Relaxed structures: SO4

In SO4, every S atom was replaced by Se or Te. Each began in the structure of SO4, and the atoms and the lattice relaxed within its symmetry.

SO4 (C2/c), spin-polarized, relaxed in rVV10 (our DFT code) (doubtful):
{"group": "C2/c", "cell": {"a": 8.462, "b": 4.281, "c": 8.828, "beta": 118.06}, "sites": [["O", "8f", 0.1084, 0.4068, 0.6932], ["O", "8f", 0.1126, 0.0146, 0.903], ["S", "4e", 0, 0.2108, 0.75]]}

SO4 (C2/c), spin-polarized, relaxed in r2SCAN+D3(BJ) (our DFT code):
{"group": "C2/c", "cell": {"a": 8.429, "b": 4.474, "c": 8.561, "beta": 114.77}, "sites": [["O", "8f", 0.0429, 0.2548, 0.9062], ["O", "8f", 0.16, 0.1052, 0.302], ["S", "4e", 0, 0.0747, 0.75]]}

SeO4 (C2/c), spin-polarized, not the ground state, unstable to distortion according to a learned potential, relaxed in rVV10 (our DFT code) (doubtful):
{"group": "C2/c", "cell": {"a": 8.458, "b": 5.634, "c": 6.705, "beta": 110.28}, "sites": [["O", "8f", 0.0577, 0.216, 0.4696], ["O", "8f", 0.1706, 0.437, 0.7652], ["Se", "4e", 0, 0.3903, 0.25]]}

SeO4 (C2/c), spin-polarized, not the ground state, unstable to distortion according to a learned potential, relaxed in r2SCAN+D3(BJ) (our DFT code):
{"group": "C2/c", "cell": {"a": 8.244, "b": 5.681, "c": 6.577, "beta": 108.26}, "sites": [["O", "8f", 0.0522, 0.2354, 0.4675], ["O", "8f", 0.1723, 0.4326, 0.7674], ["Se", "4e", 0, 0.3984, 0.25]]}

SeO4 (C2/c), spin-polarized, not the ground state, unstable to distortion according to a learned potential, relaxed in LDA (CP2K) (doubtful: it relaxed to a cell whose proportions differ from the given one's by over 8%):
{"group": "C2/c", "cell": {"a": 8.704, "b": 5.475, "c": 6.309, "beta": 105.33}, "sites": [["O", "8f", 0.0824, 0.1765, 0.465], ["O", "8f", 0.1495, 0.4718, 0.7062], ["Se", "4e", 0, 0.3596, 0.25]]}
